Tetragonal SmMnGa from first principles

SmMnGa was built from SmMnSi (P4/nmm) by replacing Si by Ga.

Method
We optimised the atoms and lattice with plane-wave PBEsol in VASP, keeping the symmetry. For comparison we relaxed it with the machine-learned potential MACE-MPA-0.

Computing times, on virtual CPUs of a shared Intel Xeon server
Method | k-points | One run
PBEsol (VASP) | 9×9×5 | not given
MACE-MPA-0 | n/a | under 1 s on 1 CPU
PBEsol+DMFT (w2dynamics) | 10×10×6 | 4.8 min on 8 CPUs
One run is the wall time to compute the 6-atom cell from scratch, at fixed geometry with those k-points, plus any analysis of its bands, orbitals and charges, which differs between methods. DMFT's k-points and times are for primitive cells, which can have fewer atoms, and one run covers its bands and all the iterations of its loop.

The formation energy's elemental references include antiferromagnetic fcc Mn. PBEsol: Without U the 4f levels lie too near the Fermi level. The density of states is a broadened average over interpolated bands, and can be 20% or more from the value at the Fermi level itself. Bulk SmMnGa was computed with parallel spins. At its relaxed geometry under PBEsol, one antiparallel start ends about 25 meV per magnetic atom higher, and no other order was tried.

Structure
{"space_group": "P4/nmm (No. 129, origin choice 1)", "abc_angstrom": [4.132, 4.132, 7.101], "angles": [90, 90, 90], "sites": [["Ga", "2c", 0, 0.5, 0.1946], ["Mn", "2a", 0, 0, 0], ["Sm", "2c", 0.5, 0, 0.3423]]}

Stability
At 0 K, MACE-MPA-0 finds a vibration that is very soft or unstable.

Properties
Property | PBEsol | MACE-MPA-0
Formation energy (eV/atom) | −0.176 | −0.307
Spin moment per atom (μB) | 2.93 | n/a
Volume per atom (Å³) | 20.21 | 21.26
Bulk modulus (GPa) | n/a | 50
Density of states at E_F (states/eV per atom) | 3.46 | n/a

It has no band gap in PBEsol, and the states at the Fermi level are mainly Sm f. Dynamical mean-field theory (PBEsol+DMFT in w2dynamics; U = 6 eV and J = 0.76 eV on Mn d; no 4f states) describes the paramagnet at 600 K. Such results depend on U and J. The paramagnet is a bad metal, in which d electrons of Mn scatter too strongly to form quasiparticles, so it has no mass enhancement. It has unscreened d moments of up to 3.0 μB.